Relaxed structures from a DFT study of Br on O's site in HfO2 (P42/nmc)

They can include metastable forms and reference structures, such as a clean host or a free molecule. Learned potentials proposed many of the starting structures, and made any amorphous part.

A periodic cell (1 Br, 20 Hf and 39 O atoms, net moment 1 μB), relaxed in HSE06:
60
Lattice="3.5764 7.1528 -5.2019 3.5764 7.1528 5.2019 7.1528 -3.5764 -5.2019" pbc="T T T"
O 9.552 2.52 -7.925
O 9.761 6.157 -7.845
O 7.958 4.429 -7.656
Hf 6.302 4.387 -6.458
Hf 9.712 4.431 -6.481
Hf 9.832 7.959 -6.29
O 6.656 6.237 -5.762
O 6.291 2.576 -5.472
O 10.096 2.737 -5.439
O 9.873 6.142 -5.332
O 13.435 9.853 -5.336
O 8.062 4.351 -4.988
O 4.576 4.499 -4.96
O 8.206 8.023 -4.959
O 8.448 1.009 -4.819
O 11.542 8.021 -4.782
Hf 4.516 2.604 -4.009
Hf 7.924 6.216 -3.987
Hf 7.956 9.837 -3.98
Hf 11.495 9.915 -3.984
Hf 7.941 2.695 -3.772
Hf 11.524 6.247 -3.757
Hf 7.822 -0.427 -3.661
Hf 4.207 5.975 -3.606
O 2.725 2.546 -3.029
O 6.171 6 -3.034
O 6.174 2.96 -2.891
O 9.782 9.684 -2.86
O 6.197 10.053 -2.911
O 9.845 2.705 -2.791
O 9.672 6.225 -2.785
O 4.689 0.972 -2.482
O 7.844 8.01 -2.473
O 8.037 4.422 -2.365
O 4.338 4.474 -2.27
O 8.159 11.745 -2.336
O 8.023 1.035 -2.152
O 4.371 7.772 -2.205
O 11.543 7.705 -2.114
Hf 2.873 0.917 -1.621
Hf 9.734 4.474 -1.352
Hf 9.623 7.993 -1.427
Hf 6.19 4.482 -1.343
Hf 6.403 11.693 -1.316
Hf 2.585 4.498 -1.202
Hf 6.15 8.1 -1.249
O 3.119 2.689 -0.487
O 6.35 6.282 -0.416
O 6.409 9.924 -0.369
O 6.338 2.693 -0.284
O 9.904 6.303 -0.159
O 8.014 8.031 0.108
O 8.101 4.511 0.186
O 4.676 4.505 0.335
O 4.676 8.124 0.342
Br 1.317 0.962 0.417
Hf 8.113 6.293 1.222
Hf 4.46 6.305 1.28
O 6.331 6.515 2.126
O 4.43 8.096 2.904

A periodic cell (1 Br, 20 Hf and 39 O atoms, charge -1), relaxed in HSE06:
60
Lattice="3.5764 7.1528 -5.2019 3.5764 7.1528 5.2019 7.1528 -3.5764 -5.2019" pbc="T T T"
O 9.479 2.597 -7.827
O 7.923 4.527 -7.723
Hf 9.651 4.47 -6.563
Hf 6.271 4.575 -6.481
Hf 9.873 7.9 -6.343
O 5.801 2.729 -5.844
O 6.675 6.337 -5.65
O 9.974 2.835 -5.272
O 9.764 6.124 -5.345
O 13.322 9.815 -5.313
O 7.734 1.292 -5.104
O 7.959 4.32 -5.093
O 8.15 8.216 -5.063
O 4.498 4.622 -4.978
O 11.568 7.948 -4.9
Br 4.715 7.988 -4.665
Hf 4.575 2.655 -4.1
Hf 11.501 9.878 -4.107
Hf 8.101 -0.302 -3.889
Hf 7.947 6.275 -3.949
Hf 8.315 2.769 -3.755
Hf 7.776 9.879 -3.807
Hf 11.687 6.225 -3.712
Hf 4.144 5.92 -3.47
O 6.303 3.005 -3.174
O 9.764 9.559 -3.123
O 6.155 5.924 -3.032
O 2.856 2.516 -2.949
O 9.751 6.286 -2.828
O 6.399 -0.969 -2.733
O 6.048 9.745 -2.661
O 10.068 2.884 -2.625
O 4.739 0.904 -2.504
O 7.818 7.929 -2.475
O 8.131 4.513 -2.443
O 8.087 11.593 -2.401
O 8.005 1.114 -2.315
O 4.274 4.401 -2.186
O 11.654 7.744 -2.205
O 4.362 7.55 -1.997
Hf 2.922 0.99 -1.52
Hf 9.739 8.054 -1.47
Hf 6.246 4.446 -1.447
Hf 9.799 4.578 -1.315
Hf 6.315 11.696 -1.296
Hf 6.148 8.092 -1.145
Hf 2.528 4.592 -1
O 6.613 2.666 -0.567
O 6.304 6.195 -0.326
O 2.636 2.75 -0.2
O 9.912 6.363 -0.164
O 6.339 9.942 -0.24
O 7.99 7.995 0.148
O 4.741 4.339 0.221
O 8.141 4.552 0.156
O 4.737 8.042 0.497
Hf 4.524 6.1 1.226
Hf 8.124 6.28 1.252
O 6.269 6.441 2.289
O 4.525 8.368 3.105

A periodic cell (1 Br, 20 Hf and 39 O atoms, charge -3), relaxed in HSE06:
60
Lattice="3.5764 7.1528 -5.2019 3.5764 7.1528 5.2019 7.1528 -3.5764 -5.2019" pbc="T T T"
O 9.586 2.612 -8.041
O 9.692 5.946 -8.021
O 7.825 4.372 -7.635
Hf 9.642 4.401 -6.554
Hf 6.154 4.366 -6.438
O 6.417 6.207 -5.681
O 6.198 2.535 -5.473
O 10.085 2.665 -5.526
O 9.901 6.055 -5.365
O 13.635 9.877 -5.446
O 8.063 7.9 -5.059
O 7.985 4.354 -5.043
O 8.278 0.949 -4.916
O 4.542 4.401 -4.851
O 11.742 7.99 -4.847
Hf 7.972 9.675 -4.072
Hf 4.499 2.482 -3.992
Hf 7.935 6.149 -3.987
Hf 11.378 9.773 -3.885
Hf 7.916 2.655 -3.798
Hf 11.566 6.181 -3.835
Hf 4.272 6.014 -3.683
Hf 7.958 -0.335 -3.352
O 9.867 3.112 -3.068
O 2.725 2.767 -2.961
O 6.175 6.19 -3.024
O 6.126 3.098 -2.929
O 9.733 6.287 -2.897
O 9.641 9.777 -2.824
O 6.36 10.098 -2.842
O 4.651 1.001 -2.477
O 7.881 7.994 -2.48
O 7.984 4.581 -2.356
O 11.461 7.984 -2.294
O 8.04 12.028 -2.193
O 8.209 1.639 -2.057
O 4.359 4.696 -2.126
O 4.371 7.817 -2.143
Hf 2.915 0.865 -1.51
Hf 9.756 4.4 -1.416
Hf 9.601 7.924 -1.397
Hf 6.447 0.683 -1.34
Hf 6.194 4.357 -1.271
Hf 2.511 4.477 -1.301
Hf 6.152 7.991 -1.263
Hf 6.265 11.551 -1.187
O 3.13 2.735 -0.509
O 6.36 6.19 -0.395
O 9.684 6.21 -0.331
O 6.492 9.765 -0.291
O 6.265 2.544 -0.24
O 8.015 7.923 0.136
O 8.037 4.318 0.198
O 4.779 8.051 0.394
Br 1.186 1.15 0.478
O 4.777 4.421 0.471
Hf 8.069 6.132 1.162
Hf 4.481 6.233 1.287
O 6.342 6.54 2.155
O 4.513 8.261 2.974

A periodic cell (1 Br, 20 Hf and 39 O atoms, charge +3), relaxed in DD-RSH-CAM:
60
Lattice="3.5764 7.1528 -5.2019 3.5764 7.1528 5.2019 7.1528 -3.5764 -5.2019" pbc="T T T"
O 9.711 2.564 -7.961
O 8.095 4.579 -7.664
Hf 6.336 4.454 -6.553
Hf 9.855 4.473 -6.463
O 6.254 2.68 -5.518
O 6.413 6.22 -5.532
O 9.892 6.28 -5.513
O 9.905 2.667 -5.448
O 13.397 9.819 -5.393
O 8.119 4.475 -5.06
O 8.094 8.05 -5.059
O 8.06 1.036 -4.981
O 4.458 4.337 -4.985
O 11.584 8.092 -4.973
Br 4.486 8.043 -4.637
Hf 7.956 6.242 -3.951
Hf 11.581 6.335 -3.994
Hf 8.069 9.809 -3.969
Hf 11.594 9.867 -3.968
Hf 4.445 2.528 -3.91
Hf 8.077 2.841 -3.902
Hf 8.192 -0.408 -3.675
Hf 4.308 5.772 -3.67
O 6.382 -0.744 -2.892
O 2.584 2.369 -2.885
O 6.259 2.688 -2.913
O 9.936 2.988 -2.874
O 9.833 6.002 -2.929
O 6.132 6.093 -2.907
O 9.833 9.833 -2.879
O 6.37 9.954 -2.767
O 4.642 0.893 -2.481
O 7.885 4.474 -2.474
O 7.992 7.935 -2.462
O 11.547 7.88 -2.362
O 4.47 8.037 -2.363
O 8.124 11.782 -2.369
O 8.196 1.108 -2.327
O 4.314 4.255 -2.328
Hf 2.997 0.868 -1.376
Hf 9.528 4.5 -1.368
Hf 9.755 8.061 -1.355
Hf 6.352 0.92 -1.303
Hf 6.162 4.446 -1.313
Hf 6.234 8.05 -1.26
Hf 2.518 4.459 -1.235
Hf 6.423 11.64 -1.241
O 6.26 2.685 -0.268
O 6.2 6.238 -0.319
O 9.701 6.299 -0.314
O 6.193 9.856 -0.252
O 2.701 2.701 -0.2
O 8.004 4.473 0.144
O 7.974 8.038 0.14
O 4.508 4.428 0.225
O 4.472 8.049 0.306
Hf 4.513 6.185 1.204
Hf 8.135 6.275 1.255
O 6.26 6.519 2.266
O 4.475 8.046 3.97

A periodic cell (1 Br, 20 Hf and 39 O atoms, charge +2, net moment 1 μB), relaxed in DD-RSH-CAM:
60
Lattice="3.5764 7.1528 -5.2019 3.5764 7.1528 5.2019 7.1528 -3.5764 -5.2019" pbc="T T T"
O 9.612 2.521 -7.881
O 8.05 4.481 -7.651
Hf 6.352 4.374 -6.458
Hf 9.811 4.535 -6.415
O 6.7 6.249 -5.803
O 6.279 2.57 -5.441
O 9.907 2.78 -5.36
O 9.84 6.255 -5.319
O 13.486 9.915 -5.299
O 8.059 4.419 -4.968
O 4.58 4.51 -4.968
O 8.245 8.105 -4.903
O 8.262 0.962 -4.783
O 11.595 8.077 -4.793
Hf 4.51 2.6 -4.022
Hf 7.956 6.296 -4.005
Hf 11.57 9.955 -3.975
Hf 8.088 9.855 -3.852
Hf 8.043 2.779 -3.791
Hf 11.523 6.284 -3.778
Hf 7.951 -0.524 -3.56
Hf 4.249 5.977 -3.611
O 6.188 6.033 -3.021
O 6.235 2.835 -2.882
O 6.255 9.999 -2.889
O 9.853 2.661 -2.763
O 9.691 6.223 -2.76
O 9.883 9.71 -2.804
O 6.243 -0.886 -2.626
O 4.686 0.952 -2.487
O 8.043 4.411 -2.363
O 7.907 8.029 -2.413
O 4.31 4.405 -2.311
O 4.382 7.911 -2.307
O 8.19 11.675 -2.349
O 8.03 0.987 -2.169
O 11.589 7.674 -2.103
Hf 2.825 0.799 -1.792
Hf 6.207 4.471 -1.387
Hf 9.754 4.496 -1.367
Hf 9.69 7.963 -1.359
Hf 6.176 8.079 -1.262
Hf 6.43 11.71 -1.288
Hf 2.57 4.602 -1.153
Hf 6.248 0.919 -1.086
O 3.005 2.607 -0.475
O 6.042 6.244 -0.438
O 6.436 9.9 -0.381
O 6.303 2.775 -0.203
O 9.935 6.264 -0.091
O 8.017 7.946 0.146
O 8.052 4.549 0.15
O 4.51 8.149 0.241
Br 1.442 0.982 0.34
O 4.367 4.441 0.275
Hf 4.454 6.303 1.209
Hf 8.197 6.232 1.289
O 6.328 6.425 2.055
O 6.287 9.604 2.112
O 4.406 8.025 2.804

A periodic cell (1 Br, 20 Hf and 39 O atoms, charge +1), relaxed in DD-RSH-CAM:
60
Lattice="3.5764 7.1528 -5.2019 3.5764 7.1528 5.2019 7.1528 -3.5764 -5.2019" pbc="T T T"
O 9.567 2.542 -7.873
O 7.979 4.466 -7.659
Hf 6.294 4.415 -6.472
Hf 9.73 4.462 -6.481
Hf 9.846 7.982 -6.294
O 6.664 6.252 -5.766
O 6.267 2.611 -5.506
O 9.944 2.758 -5.337
O 9.865 6.177 -5.35
O 13.421 9.844 -5.312
O 8.055 4.415 -4.995
O 4.548 4.502 -4.959
O 8.178 8.067 -4.987
O 8.219 1.017 -4.802
Br 4.882 8.032 -4.799
O 11.567 8.027 -4.813
Hf 4.529 2.613 -4.017
Hf 7.923 6.273 -3.986
Hf 7.985 9.866 -3.986
Hf 11.527 9.907 -3.98
Hf 8.053 2.809 -3.805
Hf 11.548 6.241 -3.766
Hf 7.923 -0.508 -3.655
Hf 4.199 5.936 -3.578
O 2.739 2.5 -3.046
O 6.164 5.981 -3.02
O 6.244 2.916 -2.946
O 9.799 9.695 -2.883
O 6.209 9.992 -2.906
O 9.696 6.234 -2.798
O 6.233 -0.948 -2.704
O 9.847 2.705 -2.744
O 4.718 0.973 -2.486
O 7.866 7.994 -2.466
O 8.058 4.447 -2.367
O 4.317 4.42 -2.259
O 8.128 11.716 -2.335
O 8.002 0.987 -2.216
O 4.382 7.785 -2.194
O 11.578 7.718 -2.134
Hf 2.904 0.936 -1.622
Hf 6.208 4.478 -1.368
Hf 9.66 8.005 -1.427
Hf 9.755 4.507 -1.339
Hf 6.376 11.691 -1.28
Hf 6.175 8.076 -1.24
Hf 2.565 4.531 -1.138
O 3.004 2.717 -0.431
O 6.375 6.261 -0.399
O 6.4 9.899 -0.369
O 6.325 2.712 -0.281
O 9.921 6.301 -0.154
O 8.068 8.017 0.133
O 8.104 4.494 0.176
O 4.6 4.54 0.311
O 4.635 8.096 0.327
Hf 8.087 6.251 1.21
Hf 4.457 6.317 1.318
O 6.324 6.501 2.142
O 4.437 8.095 2.895

A periodic cell (1 Br, 20 Hf and 39 O atoms, net moment 1 μB), relaxed in DD-RSH-CAM:
60
Lattice="3.5764 7.1528 -5.2019 3.5764 7.1528 5.2019 7.1528 -3.5764 -5.2019" pbc="T T T"
O 9.539 2.487 -7.944
O 9.828 6.175 -7.804
O 8.001 4.457 -7.669
Hf 6.328 4.365 -6.478
Hf 9.777 4.449 -6.438
Hf 9.857 7.969 -6.285
O 6.682 6.224 -5.816
O 6.253 2.563 -5.484
O 10.1 2.728 -5.46
O 13.383 9.855 -5.354
O 9.815 6.171 -5.308
O 8.061 4.336 -4.998
O 4.559 4.501 -4.989
O 8.184 8.037 -4.995
O 8.437 1.036 -4.815
O 11.485 8.032 -4.759
Hf 4.52 2.586 -4.041
Hf 7.923 6.226 -4.024
Hf 7.966 9.826 -4.011
Hf 11.504 9.955 -4.011
Hf 7.956 2.71 -3.759
Hf 7.862 -0.431 -3.684
Hf 11.515 6.26 -3.745
Hf 4.199 5.953 -3.61
O 2.727 2.518 -3.065
O 6.172 5.957 -3.081
O 6.173 2.96 -2.916
O 9.795 9.698 -2.862
O 6.226 10.052 -2.918
O 9.862 2.716 -2.81
O 9.656 6.218 -2.775
O 4.707 0.971 -2.494
O 7.84 7.995 -2.492
O 8.037 4.411 -2.369
O 8.196 11.781 -2.357
O 4.324 4.452 -2.29
O 8.042 1.035 -2.16
O 4.374 7.765 -2.25
O 11.535 7.667 -2.087
Hf 2.88 0.914 -1.649
Hf 6.185 4.491 -1.366
Hf 9.743 4.472 -1.383
Hf 9.618 7.979 -1.429
Hf 6.445 11.709 -1.353
Hf 6.144 8.12 -1.276
Hf 2.581 4.499 -1.199
O 3.071 2.68 -0.495
O 6.112 6.299 -0.471
O 6.404 9.935 -0.389
O 6.333 2.708 -0.291
O 9.923 6.297 -0.139
O 7.978 7.982 0.084
O 8.049 4.574 0.162
O 4.629 4.474 0.312
O 4.569 8.174 0.273
Br 1.306 0.917 0.385
Hf 4.511 6.31 1.205
Hf 8.214 6.303 1.294
O 6.366 6.561 2.055
O 4.433 8.1 2.868

A periodic cell (1 Br, 20 Hf and 39 O atoms, charge -1), relaxed in DD-RSH-CAM:
60
Lattice="3.5764 7.1528 -5.2019 3.5764 7.1528 5.2019 7.1528 -3.5764 -5.2019" pbc="T T T"
O 9.755 2.473 -8.119
O 8.241 4.523 -7.662
Hf 6.489 4.572 -6.608
Hf 9.972 4.336 -6.462
O 9.651 6.211 -5.692
O 9.462 2.609 -5.55
O 6.194 2.802 -5.523
O 6.376 6.303 -5.473
O 8.093 8.102 -5.083
O 7.981 4.489 -5.019
O 7.869 0.839 -4.896
O 4.267 4.497 -4.766
O 11.344 7.97 -4.826
Hf 8.066 6.316 -4.117
Hf 11.616 9.856 -4.065
Hf 8.004 2.74 -3.987
Hf 8.188 9.786 -3.981
Hf 4.528 2.636 -3.899
Hf 11.661 6.22 -3.839
Hf 8.319 -0.62 -3.625
Hf 4.554 5.96 -3.321
O 9.756 5.922 -3.108
O 6.392 -0.692 -3.047
O 6.303 2.237 -3.047
O 9.817 2.804 -3.027
O 9.904 9.967 -2.89
O 2.713 2.602 -2.82
O 6.444 6.286 -2.683
O 6.554 9.942 -2.706
O 8.186 8.068 -2.506
O 4.48 0.848 -2.432
O 7.76 4.237 -2.421
O 4.625 4.058 -2.326
O 11.585 7.805 -2.261
O 4.606 8.225 -2.281
O 8.239 0.83 -2.209
O 8.143 11.908 -2.181
Hf 9.556 4.427 -1.611
Hf 2.801 0.92 -1.392
Hf 6.324 0.892 -1.386
Hf 2.771 4.485 -1.298
Hf 6.438 8.062 -1.329
Hf 9.874 8.108 -1.246
Hf 6.454 11.598 -1.164
Hf 6.166 4.686 -1.086
O 9.465 6.249 -0.588
O 9.38 2.631 -0.492
O 6.214 2.722 -0.318
O 6.145 9.784 -0.186
O 2.696 2.681 -0.138
O 6.295 6.453 -0.055
O 8.085 8.115 0.142
O 7.894 4.521 0.212
Br 0.556 0.777 0.34
O 4.244 8.013 0.322
O 4.47 4.525 0.357
Hf 8.187 6.301 1.223
Hf 4.584 6.328 1.431
O 6.399 6.262 2.381
O 4.524 7.995 2.864

A periodic cell (1 Br, 20 Hf and 39 O atoms, charge -2, net moment 1 μB), relaxed in DD-RSH-CAM:
60
Lattice="3.5764 7.1528 -5.2019 3.5764 7.1528 5.2019 7.1528 -3.5764 -5.2019" pbc="T T T"
O 9.466 2.312 -7.964
O 8.046 4.48 -7.677
O 9.85 6.233 -7.669
Hf 6.366 4.359 -6.502
Hf 9.814 4.464 -6.397
Hf 9.877 7.968 -6.236
O 6.724 6.219 -5.844
O 6.281 2.592 -5.471
O 10.14 2.696 -5.533
O 13.299 9.822 -5.431
O 9.826 6.157 -5.259
O 8.082 4.302 -5.008
O 4.504 4.456 -5.009
O 8.263 7.998 -4.904
O 8.568 0.978 -4.785
O 11.366 8.082 -4.669
Hf 4.604 2.57 -3.972
Hf 7.935 6.169 -3.998
Hf 8.021 9.799 -4.015
Hf 11.551 10.063 -4.039
Hf 4.746 -0.772 -3.87
Hf 7.923 2.611 -3.77
Hf 11.538 6.288 -3.763
Hf 7.82 -0.453 -3.681
Hf 4.122 6.006 -3.655
O 2.738 2.513 -3.075
O 6.154 5.963 -3.138
O 9.865 2.697 -2.858
O 6.19 2.988 -2.861
O 6.267 10.046 -2.918
O 9.652 6.223 -2.753
O 9.835 9.734 -2.828
O 4.693 0.998 -2.425
O 8.037 4.422 -2.41
O 7.852 8.015 -2.442
O 8.241 11.818 -2.372
O 4.339 4.462 -2.326
O 4.378 7.806 -2.267
O 8.058 1.042 -2.138
O 11.533 7.549 -1.998
Hf 2.842 0.884 -1.687
Hf 6.185 4.533 -1.372
Hf 9.726 4.477 -1.394
Hf 9.634 7.967 -1.372
Hf 6.473 11.699 -1.399
Hf 6.128 8.183 -1.285
Hf 2.623 4.436 -1.217
O 3.172 2.615 -0.522
O 5.977 6.344 -0.544
O 6.143 9.992 -0.373
O 6.315 2.742 -0.287
O 9.928 6.251 -0.148
O 7.943 4.68 0.095
O 7.894 8.022 0.075
O 4.625 4.461 0.308
O 4.495 8.167 0.274
Br 1.33 0.923 0.359
Hf 4.519 6.305 1.168
O 6.388 6.574 1.995
O 4.416 8.082 2.843

A periodic cell (1 Br, 20 Hf and 39 O atoms, net moment 1 μB), relaxed in DD-RSH-CAM:
60
Lattice="3.5764 7.1528 -5.2019 3.5764 7.1528 5.2019 7.1528 -3.5764 -5.2019" pbc="T T T"
O 9.56 2.517 -7.93
O 9.762 6.157 -7.852
O 7.96 4.423 -7.648
Hf 6.302 4.392 -6.456
Hf 9.718 4.434 -6.482
Hf 9.831 7.963 -6.29
O 6.659 6.239 -5.762
O 6.285 2.581 -5.476
O 10.095 2.74 -5.441
O 9.873 6.145 -5.337
O 13.433 9.847 -5.342
O 8.063 4.356 -4.986
O 4.569 4.493 -4.954
O 8.21 8.024 -4.958
O 8.45 1.018 -4.818
O 11.535 8.02 -4.779
Hf 4.517 2.601 -4.009
Hf 7.927 6.22 -3.988
Hf 7.956 9.837 -3.983
Hf 11.497 9.911 -3.981
Hf 7.943 2.703 -3.773
Hf 11.525 6.246 -3.757
Hf 7.824 -0.421 -3.663
Hf 4.214 5.969 -3.604
O 2.725 2.541 -3.031
O 6.175 5.995 -3.035
O 6.174 2.961 -2.895
O 9.781 9.685 -2.865
O 6.2 10.06 -2.915
O 9.843 2.705 -2.793
O 9.672 6.225 -2.787
O 4.683 0.97 -2.477
O 7.845 8.011 -2.467
O 8.037 4.42 -2.362
O 4.339 4.479 -2.267
O 8.159 11.749 -2.328
O 8.021 1.031 -2.155
O 4.375 7.769 -2.197
O 11.544 7.705 -2.114
Hf 2.869 0.917 -1.625
Hf 9.733 4.473 -1.354
Hf 9.626 7.995 -1.427
Hf 6.192 4.48 -1.343
Hf 6.402 11.69 -1.319
Hf 2.584 4.5 -1.2
Hf 6.153 8.095 -1.243
O 3.118 2.69 -0.49
O 6.349 6.277 -0.416
O 6.41 9.921 -0.373
O 6.341 2.694 -0.284
O 9.892 6.305 -0.164
O 8.016 8.028 0.113
O 8.102 4.508 0.191
O 4.673 4.504 0.337
O 4.676 8.122 0.345
Br 1.311 0.962 0.42
Hf 8.111 6.29 1.222
Hf 4.458 6.303 1.279
O 6.331 6.518 2.125
O 4.426 8.098 2.9

A periodic cell (1 Br, 20 Hf and 39 O atoms, charge -1), relaxed in DD-RSH-CAM:
60
Lattice="3.5764 7.1528 -5.2019 3.5764 7.1528 5.2019 7.1528 -3.5764 -5.2019" pbc="T T T"
O 9.49 2.597 -7.834
O 7.926 4.527 -7.713
Hf 9.656 4.471 -6.561
Hf 6.273 4.572 -6.477
Hf 9.87 7.906 -6.343
O 5.806 2.727 -5.839
O 6.676 6.335 -5.653
O 9.76 6.129 -5.354
O 9.967 2.833 -5.277
O 13.319 9.81 -5.321
O 7.737 1.283 -5.099
O 7.964 4.325 -5.088
O 8.146 8.215 -5.06
O 4.494 4.613 -4.97
O 11.563 7.948 -4.897
Br 4.715 7.988 -4.67
Hf 4.571 2.65 -4.102
Hf 11.506 9.876 -4.107
Hf 7.949 6.278 -3.951
Hf 8.103 -0.303 -3.881
Hf 8.305 2.769 -3.757
Hf 7.785 9.883 -3.81
Hf 11.685 6.225 -3.711
Hf 4.155 5.919 -3.47
O 6.297 3.002 -3.169
O 9.77 9.562 -3.12
O 2.854 2.513 -2.952
O 6.16 5.922 -3.029
O 9.75 6.285 -2.83
O 6.394 -0.963 -2.736
O 6.058 9.746 -2.667
O 10.057 2.888 -2.632
O 4.732 0.902 -2.498
O 7.824 7.93 -2.471
O 8.126 4.511 -2.441
O 8.09 11.6 -2.394
O 8.003 1.109 -2.312
O 4.276 4.41 -2.183
O 11.652 7.744 -2.204
O 4.364 7.554 -1.997
Hf 2.919 0.986 -1.524
Hf 9.742 8.052 -1.467
Hf 6.247 4.449 -1.442
Hf 9.795 4.577 -1.32
Hf 6.316 11.694 -1.299
Hf 6.152 8.092 -1.147
Hf 2.527 4.589 -1.004
O 6.613 2.669 -0.562
O 6.303 6.198 -0.329
O 2.641 2.752 -0.204
O 9.905 6.361 -0.171
O 6.34 9.94 -0.245
O 4.741 4.347 0.226
O 8.143 4.55 0.162
O 7.99 7.993 0.153
O 4.736 8.046 0.494
Hf 4.519 6.108 1.226
Hf 8.123 6.277 1.253
O 6.269 6.438 2.285
O 4.522 8.367 3.099

A periodic cell (1 Br, 20 Hf and 39 O atoms, charge -3), relaxed in DD-RSH-CAM:
60
Lattice="3.5764 7.1528 -5.2019 3.5764 7.1528 5.2019 7.1528 -3.5764 -5.2019" pbc="T T T"
O 9.59 2.602 -8.045
O 9.693 5.946 -8.024
O 7.833 4.356 -7.623
Hf 9.653 4.407 -6.552
Hf 6.162 4.369 -6.439
O 6.427 6.205 -5.686
O 6.19 2.538 -5.476
O 10.09 2.67 -5.533
O 13.629 9.871 -5.45
O 9.891 6.065 -5.368
O 7.988 4.356 -5.034
O 8.052 7.907 -5.049
O 8.287 0.963 -4.91
O 4.537 4.399 -4.847
O 11.74 7.987 -4.848
Hf 7.968 9.684 -4.07
Hf 4.501 2.482 -3.993
Hf 7.938 6.153 -3.988
Hf 11.385 9.774 -3.886
Hf 7.915 2.664 -3.79
Hf 11.564 6.183 -3.833
Hf 4.278 6.006 -3.679
Hf 7.958 -0.335 -3.361
O 9.868 3.116 -3.07
O 2.724 2.758 -2.967
O 6.179 6.186 -3.025
O 6.124 3.094 -2.921
O 9.732 6.286 -2.899
O 9.643 9.769 -2.835
O 6.354 10.11 -2.848
O 4.645 0.998 -2.476
O 7.879 7.998 -2.472
O 7.984 4.576 -2.35
O 11.46 7.979 -2.289
O 8.043 12.022 -2.191
O 8.214 1.632 -2.066
O 4.361 4.692 -2.127
O 4.374 7.813 -2.141
Hf 2.909 0.866 -1.51
Hf 9.757 4.399 -1.417
Hf 9.6 7.927 -1.398
Hf 6.441 0.692 -1.343
Hf 6.196 4.359 -1.27
Hf 2.512 4.482 -1.297
Hf 6.154 7.985 -1.26
Hf 6.271 11.552 -1.187
O 3.127 2.736 -0.512
O 6.355 6.189 -0.392
O 9.677 6.21 -0.339
O 6.5 9.762 -0.301
O 6.267 2.548 -0.241
O 8.015 7.921 0.14
O 8.032 4.322 0.207
O 4.773 8.055 0.392
Br 1.178 1.141 0.481
O 4.77 4.425 0.467
Hf 8.072 6.136 1.164
Hf 4.481 6.237 1.287
O 6.342 6.529 2.158
O 4.512 8.259 2.968

A periodic cell (20 Hf and 40 O atoms), relaxed in HSE06:
60
Lattice="3.5764 7.1528 -5.2019 3.5764 7.1528 5.2019 7.1528 -3.5764 -5.2019" pbc="T T T"
O 9.817 2.696 -8.061
O 8.033 4.484 -7.52
Hf 6.257 4.471 -6.473
Hf 9.829 4.464 -6.51
O 6.258 2.671 -5.455
O 9.869 2.687 -5.463
O 9.823 6.247 -5.47
O 6.296 6.27 -5.458
O 13.402 9.817 -5.466
O 8.073 0.902 -4.929
O 4.502 4.486 -4.919
O 8.052 4.454 -4.923
O 11.605 8.034 -4.93
O 8.078 8.065 -4.915
Hf 8.043 -0.897 -3.912
Hf 4.469 2.689 -3.909
Hf 8.041 2.679 -3.873
Hf 4.462 6.259 -3.859
Hf 8.045 6.26 -3.917
Hf 11.622 6.259 -3.871
Hf 8.046 9.836 -3.864
Hf 11.618 9.833 -3.91
O 6.269 -0.921 -2.87
O 2.692 2.667 -2.861
O 6.242 2.69 -2.862
O 9.847 2.659 -2.864
O 6.272 6.221 -2.865
O 9.824 6.268 -2.865
O 6.246 9.837 -2.856
O 9.845 9.815 -2.855
O 4.477 0.867 -2.316
O 8.033 0.902 -2.332
O 8.057 4.436 -2.318
O 4.457 4.477 -2.314
O 4.487 8.021 -2.317
O 11.633 8.026 -2.325
O 8.036 8.051 -2.317
O 8.054 11.598 -2.318
Hf 2.675 0.894 -1.303
Hf 6.258 0.895 -1.267
Hf 2.676 4.462 -1.272
Hf 6.26 4.477 -1.308
Hf 9.829 4.469 -1.275
Hf 9.835 8.048 -1.304
Hf 6.261 8.054 -1.266
Hf 6.252 11.625 -1.312
O 2.668 2.667 -0.252
O 6.293 2.695 -0.26
O 6.26 6.249 -0.262
O 9.861 6.268 -0.266
O 6.284 9.852 -0.26
O 0.886 0.875 0.28
O 4.465 4.454 0.284
O 8.078 4.479 0.282
O 8.041 8.039 0.285
O 4.498 8.059 0.281
Hf 4.463 6.255 1.291
Hf 8.041 6.259 1.33
O 6.241 6.259 2.34
O 4.461 8.061 2.883

A periodic cell (20 Hf and 40 O atoms), relaxed in DD-RSH-CAM:
60
Lattice="3.5764 7.1528 -5.2019 3.5764 7.1528 5.2019 7.1528 -3.5764 -5.2019" pbc="T T T"
O 9.822 2.698 -8.078
O 8.034 4.474 -7.53
Hf 6.258 4.47 -6.484
Hf 9.831 4.458 -6.525
O 6.25 2.666 -5.477
O 9.871 2.685 -5.472
O 9.819 6.241 -5.487
O 6.292 6.266 -5.471
O 13.398 9.816 -5.475
O 8.074 0.9 -4.933
O 8.047 4.45 -4.933
O 4.501 4.481 -4.924
O 11.607 8.027 -4.934
O 8.079 8.058 -4.925
Hf 8.047 -0.898 -3.921
Hf 4.473 2.679 -3.923
Hf 8.046 2.678 -3.881
Hf 4.472 6.255 -3.873
Hf 8.052 6.255 -3.931
Hf 11.628 6.254 -3.883
Hf 8.05 9.83 -3.876
Hf 11.623 9.83 -3.927
O 6.271 -0.935 -2.884
O 9.85 2.647 -2.875
O 2.696 2.652 -2.877
O 6.245 2.692 -2.878
O 6.279 6.212 -2.879
O 9.826 6.261 -2.881
O 6.248 9.833 -2.877
O 9.849 9.809 -2.875
O 4.479 0.861 -2.322
O 8.034 0.894 -2.337
O 8.063 4.426 -2.328
O 4.459 4.482 -2.322
O 4.487 8.004 -2.323
O 8.04 8.05 -2.326
O 11.639 8.016 -2.331
O 8.054 11.586 -2.322
Hf 2.68 0.888 -1.316
Hf 6.258 0.889 -1.276
Hf 2.68 4.465 -1.281
Hf 6.262 4.469 -1.323
Hf 9.832 4.464 -1.281
Hf 6.262 8.048 -1.278
Hf 9.841 8.043 -1.323
Hf 6.25 11.622 -1.321
O 2.666 2.664 -0.275
O 6.297 2.69 -0.278
O 6.256 6.241 -0.276
O 9.862 6.268 -0.281
O 6.289 9.846 -0.278
O 0.886 0.875 0.276
O 4.463 4.45 0.281
O 8.078 4.478 0.273
O 8.035 8.033 0.277
O 4.502 8.053 0.278
Hf 4.468 6.251 1.28
Hf 8.042 6.253 1.323
O 6.242 6.253 2.33
O 4.462 8.054 2.878
